Relaxed structures: Hf4ZnInN2

One point defect at a time was put into Hf4ZnInN2: In-on-Zn antisite; Zn-on-In antisite; Hf vacancy (site 2 of 2). The perfect cell has 32 atoms. Its lattice was held, and the atoms relaxed.

Hf4ZnInN2 (P-6m2), relaxed in PBEsol:
{"group": "P-6m2", "cell": {"a": 3.211, "c": 14.173}, "sites": [["Hf", "2g", 0, 0, 0.3282], ["Hf", "2i", "2/3", "1/3", 0.1543], ["In", "1f", "2/3", "1/3", 0.5], ["N", "2h", "1/3", "2/3", 0.2407], ["Zn", "1a", 0, 0, 0]]}

A neutral In-on-Zn antisite in Hf4ZnInN2 (P-6m2), 32-atom cell, relaxed in r2SCAN:
{"group": "P-6m2", "cell": {"a": 6.463, "c": 14.255}, "sites": [["Hf", "2g", 0, 0, 0.3302], ["Hf", "2i", "2/3", "1/3", 0.1537], ["Hf", "6n", 0.1689, 0.3378, 0.1583], ["Hf", "6n", 0.5008, 0.0015, 0.3303], ["In", "1a", 0, 0, 0], ["In", "1f", "2/3", "1/3", 0.5], ["In", "3k", 0.1666, 0.3332, 0.5], ["N", "2h", "1/3", "2/3", 0.2447], ["N", "6n", 0.3342, 0.1671, 0.242], ["Zn", "3j", 0.0144, 0.5072, 0]]}

A neutral In-on-Zn antisite in Hf4ZnInN2 (P-6m2), 32-atom cell, relaxed in PBEsol:
{"group": "P-6m2", "cell": {"a": 6.422, "c": 14.173}, "sites": [["Hf", "2g", 0, 0, 0.3301], ["Hf", "2i", "2/3", "1/3", 0.1544], ["Hf", "6n", 0.1688, 0.3377, 0.1586], ["Hf", "6n", 0.5007, 0.0014, 0.3302], ["In", "1a", 0, 0, 0], ["In", "1f", "2/3", "1/3", 0.5], ["In", "3k", 0.1665, 0.333, 0.5], ["N", "2h", "1/3", "2/3", 0.2451], ["N", "6n", 0.3342, 0.1671, 0.2426], ["Zn", "3j", 0.0127, 0.5063, 0]]}

A neutral Zn-on-In antisite in Hf4ZnInN2 (P-6m2), 32-atom cell, relaxed in r2SCAN:
{"group": "P-6m2", "cell": {"a": 6.463, "c": 14.255}, "sites": [["Hf", "2g", 0, 0, 0.1554], ["Hf", "2h", "1/3", "2/3", 0.329], ["Hf", "6n", 0.3295, 0.1648, 0.3305], ["Hf", "6n", 0.5003, 0.0006, 0.156], ["In", "3k", 0.0009, 0.5004, 0.5], ["N", "2i", "2/3", "1/3", 0.2437], ["N", "6n", 0.1667, 0.3334, 0.2421], ["Zn", "1b", 0, 0, 0.5], ["Zn", "1c", "1/3", "2/3", 0], ["Zn", "3j", 0.335, 0.1675, 0]]}

A neutral Zn-on-In antisite in Hf4ZnInN2 (P-6m2), 32-atom cell, relaxed in PBEsol:
{"group": "P-6m2", "cell": {"a": 6.422, "c": 14.173}, "sites": [["Hf", "2g", 0, 0, 0.1558], ["Hf", "2h", "1/3", "2/3", 0.3289], ["Hf", "6n", 0.3298, 0.1649, 0.3304], ["Hf", "6n", 0.5003, 0.0007, 0.1563], ["In", "3k", 0.001, 0.5005, 0.5], ["N", "2i", "2/3", "1/3", 0.2441], ["N", "6n", 0.1667, 0.3333, 0.2426], ["Zn", "1b", 0, 0, 0.5], ["Zn", "1c", "1/3", "2/3", 0], ["Zn", "3j", 0.3347, 0.1674, 0]]}

A neutral Hf vacancy (site 2 of 2) in Hf4ZnInN2 (P-6m2), 32-atom cell, relaxed in r2SCAN:
{"group": "P3m1", "cell": {"a": 6.463, "c": 14.255}, "sites": [["Hf", "1a", 0, 0, 0.8447], ["Hf", "1b", "1/3", "2/3", 0.3347], ["Hf", "1b", "1/3", "2/3", 0.6698], ["Hf", "3d", 0.0006, 0.5003, 0.8452], ["Hf", "3d", 0.006, 0.503, 0.1564], ["Hf", "3d", 0.3255, 0.1628, 0.3232], ["Hf", "3d", 0.3331, 0.1666, 0.6715], ["In", "1a", 0, 0, 0.4982], ["In", "3d", 0.5031, 0.0062, 0.4991], ["N", "1c", "2/3", "1/3", 0.2367], ["N", "1c", "2/3", "1/3", 0.7584], ["N", "3d", 0.167, 0.334, 0.7587], ["N", "3d", 0.1751, 0.3502, 0.2459], ["Zn", "1b", "1/3", "2/3", 0.0005], ["Zn", "3d", 0.3382, 0.1691, 0.0008]]}

A neutral Hf vacancy (site 2 of 2) in Hf4ZnInN2 (P-6m2), 32-atom cell, relaxed in PBEsol:
{"group": "P3m1", "cell": {"a": 6.422, "c": 14.173}, "sites": [["Hf", "1a", 0, 0, 0.8444], ["Hf", "1b", "1/3", "2/3", 0.3347], ["Hf", "1b", "1/3", "2/3", 0.6699], ["Hf", "3d", 0.0012, 0.5006, 0.8452], ["Hf", "3d", 0.0072, 0.5036, 0.1569], ["Hf", "3d", 0.3273, 0.1636, 0.3234], ["Hf", "3d", 0.3335, 0.1668, 0.6717], ["In", "1a", 0, 0, 0.4983], ["In", "3d", 0.5029, 0.0057, 0.4993], ["N", "1c", "2/3", "1/3", 0.2375], ["N", "1c", "2/3", "1/3", 0.7586], ["N", "3d", 0.1671, 0.3342, 0.7583], ["N", "3d", 0.1739, 0.3479, 0.2455], ["Zn", "1b", "1/3", "2/3", 0.0006], ["Zn", "3d", 0.3353, 0.1677, 0.0003]]}
